Crystal record: Mg4SnSiO8 (F-43m)

The starting structure is that of Mg2SiO4 (Fd-3m), with 1/2 of the Si replaced by Sn in one ordered arrangement.

Method
VASP relaxed the cell in PBEsol, with PBE PAW potentials (O, Mg, Si, Sn_d), a 520 eV cutoff, Gaussian smearing of 0.02 eV. That geometry also served for the hybrid HSE06@PBE (GPAW). A copy was also relaxed with the machine-learned potential SevenNet-0.

Computing times, on virtual CPUs of a shared server
Method | k-points | One run
PBEsol (VASP) | 5×5×5 | not given
mBJ (VASP) | 5×5×5 | not given
HSE06@PBE (GPAW) | 3×3×3 | 3.5 min on 4 CPUs
SevenNet-0 | n/a | under 1 s on 1 CPU
One run is the wall time to compute the 14-atom cell from scratch, at fixed geometry with those k-points, plus any analysis of its bands, orbitals and charges, which differs between methods.

Structure
The crystal is cubic (F-43m). Its primitive cell in fractional coordinates:
a, b, c = 5.908, 5.908, 5.908 Å; α, β, γ = 60°, 60°, 60°
O 0.1342 0.1342 0.1342
O 0.5974 0.1342 0.1342
O 0.1342 0.1342 0.5974
O 0.1342 0.5974 0.1342
O 0.6327 0.6327 0.6327
O 0.1019 0.6327 0.6327
O 0.6327 0.6327 0.1019
O 0.6327 0.1019 0.6327
Mg 0.3741 0.3741 0.3741
Mg 0.8777 0.3741 0.3741
Mg 0.3741 0.3741 0.8777
Mg 0.3741 0.8777 0.3741
Si 0.75 0.75 0.75
Sn 0 0 0

Mg has 6 O at 2.01 to 2.16 Å; Si has 4 O at 1.70 Å; Sn has 4 O at 1.94 Å.

Properties
Property | Method and value
Band gap (eV) | PBEsol gives 3.11, HSE06@PBE gives 4.98
Formation energy (eV/atom) | PBEsol gives −2.585, SevenNet-0 gives −2.501
Volume per atom (Å³) | PBEsol gives 10.42, SevenNet-0 gives 10.72
Mean static permittivity | PBEsol gives 9.5
Bulk modulus (GPa) | PBEsol gives 160, SevenNet-0 gives 144
Harmonic-mean electron mass (m_e) | PBEsol gives 0.328

In PBEsol the gap is nearly direct; the valence edge is mainly O p; the conduction edge is mainly Sn s and O s.

Stability
At 0 K, PBEsol finds no imaginary vibration at the zone centre.